MgTaF6 (Fm-3m)

This crystal was built from FeNbF6 (P-1) by replacing Nb by Ta, then replacing Fe by Mg.

Method
Structure relaxed by r2SCAN in our DFT code. Relaxed separately: PBEsol (our DFT code) and the machine-learned potential PET-OMat-S.

Computing times, on virtual CPUs of a shared AMD EPYC server
Method | k-points | One run
r2SCAN (our DFT code) | 9×9×9 | 31 s on 1 CPU
PBEsol (our DFT code) | 9×9×9 | 18 s on 1 CPU
mBEEF (VASP) | 9×9×9 | not given
r2SCAN+rVV10 (our DFT code) | 9×9×9 | 52 s on 1 CPU
PET-OMat-S | n/a | under 1 s on 1 CPU
One run is the wall time to compute the 8-atom cell from scratch, at fixed geometry with those k-points, plus any analysis of its bands, orbitals and charges, which differs between methods.

The density of states is a broadened average over interpolated bands, and can be 20% or more from the value at the Fermi level itself.

Structure
The crystal is cubic (Fm-3m). Its primitive cell in POSCAR format:
MgTaF6
1.0
-3.9517 2.7942 -2.7942
3.9517 2.7942 2.7942
3.9517 -2.7942 -2.7942
F Mg Ta
6 1 1
Direct
0 0.2496 0.7504
0 0.7504 0.2496
0 0.2496 0.2496
0 0.7504 0.7504
0.4993 0.2496 0.2496
0.5007 0.7504 0.7504
0 0 0
0 0.5 0.5

Stability
At 0 K, r2SCAN finds no imaginary vibration at the zone centre, though PET-OMat-S finds it unstable, with imaginary vibration at the zone centre (down to 31i cm⁻¹).

Properties
Property | Method and value
Formation energy (eV/atom) | r2SCAN gives −3.402, PBEsol gives −3.150
Volume per atom (Å³) | r2SCAN gives 15.43, PBEsol gives 15.52, PET-OMat-S gives 16.02
Bulk modulus (GPa) | PBEsol gives 80, PET-OMat-S gives 76
Density of states at E_F (states/eV per atom) | r2SCAN gives 1.70, PBEsol gives 1.65
Shear modulus (GPa) | PBEsol gives 32, PET-OMat-S gives 24
Debye temperature from elasticity (K) | PBEsol gives 366, PET-OMat-S gives 320
Highest phonon at Γ (cm⁻¹) | r2SCAN gives 686, PBEsol gives 673, PET-OMat-S gives 660

It has no band gap in r2SCAN, and the states at the Fermi level are mainly Ta d. The hybrid HSE06 in our DFT code has no result, as its electronic state failed the program's own checks. The hybrid HSE06 in the program VASP has no result, as it failed a test of convergence.